Computed properties of W2Mo2CAs3 (P3m1)

W2Mo2CAs3 was derived from W2Mo2CN3 (P3m1; itself made from MoN by substitution) by replacing N by As.

The geometry is from PBEsol (VASP, 520 eV cutoff) under symmetry constraints. Values from the machine-learned potential PET-MAD-S 1.6 and r2SCAN (VASP) follow a separate relaxation.

Computing times, on virtual CPUs of a shared server
Method | k-points | One run
PBEsol (VASP) | 13×13×3 | 3.5 min on 1 CPU
r2SCAN (VASP) | 13×13×3 | 3.1 min on 4 CPUs
PET-MAD-S 1.6 | n/a | under 1 s on 1 CPU
One run is the wall time to compute the 8-atom cell from scratch, at fixed geometry with those k-points, plus any analysis of its bands, orbitals and charges, which differs between methods.

The density of states is a broadened average over interpolated bands, and can be 20% or more from the value at the Fermi level itself. The formation energy's elemental references include diamond-cubic C.

data_W2Mo2CAs3
_symmetry_space_group_name_H-M 'P3m1'
_symmetry_Int_Tables_number 156
_cell_length_a 3.123
_cell_length_b 3.123
_cell_length_c 13.507
_cell_angle_alpha 90
_cell_angle_beta 90
_cell_angle_gamma 120
loop_
_atom_site_label
_atom_site_fract_x
_atom_site_fract_y
_atom_site_fract_z
C1 0 0 0.1263
As1 0.6667 0.3333 0.6261
As2 0 0 0.358
As3 0.6667 0.3333 0.8894
Mo1 0.3333 0.6667 0.7582
Mo2 0.3333 0.6667 0.026
W1 0.3333 0.6667 0.2239
W2 0.3333 0.6667 0.4921

At 0 K, PET-MAD-S 1.6 finds no imaginary vibration in a supercell of 32 atoms.

Property | Method and value
Formation energy (eV/atom) | PBEsol gives −0.002, r2SCAN gives 0.049
Volume per atom (Å³) | PBEsol gives 14.26, PET-MAD-S 1.6 gives 14.40, r2SCAN gives 14.49
Bulk modulus (GPa) | PET-MAD-S 1.6 gives 209
Density of states at E_F (states/eV per atom) | PBEsol gives 0.56, r2SCAN gives 0.49

It has no band gap in PBEsol, and the states at the Fermi level are mainly Mo d and W d.